Li2Ga2SeS3 (Cm)

Li2Ga2SeS3 was derived from LiGaS2 (R3m; itself made from ZnTe by substitution) by replacing 25% of the S by Se in an ordered pattern.

We optimised the atoms and lattice with plane-wave PBEsol in GPAW, keeping the symmetry. We then ran r2SCAN (VASP) on the result. For comparison we relaxed it with the machine-learned potential PET-OMAD-S.

Computing times, on virtual CPUs of a shared server
Method | k-points | One run
PBEsol (GPAW) | 7×4×7 | 2.2 min on 2 CPUs
r2SCAN (VASP) | 7×4×7 | not given
PET-OMAD-S | n/a | under 1 s on 1 CPU
One run is the wall time to compute the 8-atom cell from scratch, at fixed geometry with those k-points, plus any analysis of its bands, orbitals and charges, which differs between methods.

The formation energy's elemental references include the S8 molecule.

{"space_group": "Cm (No. 8)", "abc_angstrom": [13.161, 3.832, 6.638], "angles": [90, 99.73, 90], "sites": [["Li", "2a", 0.3654, 0, 0.1056], ["Li", "2a", 0.8679, 0, 0.6393], ["Se", "2a", 0.3136, 0, 0.4349], ["S", "2a", 0.8052, 0, 0.9385], ["S", "2a", 0.0618, 0, 0.6882], ["S", "2a", 0.5604, 0, 0.1852], ["Ga", "2a", 0.1378, 0, 0.3784], ["Ga", "2a", 0.6379, 0, 0.8798]]}

Property | Method and value
Band gap (eV) | PBEsol gives 0.00, r2SCAN gives 0.46
Formation energy (eV/atom) | PBEsol gives −0.853, PET-OMAD-S gives −0.865
Volume per atom (Å³) | PBEsol gives 20.63, PET-OMAD-S gives 20.35
Bulk modulus (GPa) | PBEsol gives 43, PET-OMAD-S gives 41

It has no band gap in PBEsol.

At 0 K, PBEsol finds no imaginary vibration at the zone centre. Its PBEsol energy of mixing from LiGaS2 and LiGaSe2 in the R3m structure is +26 meV/atom.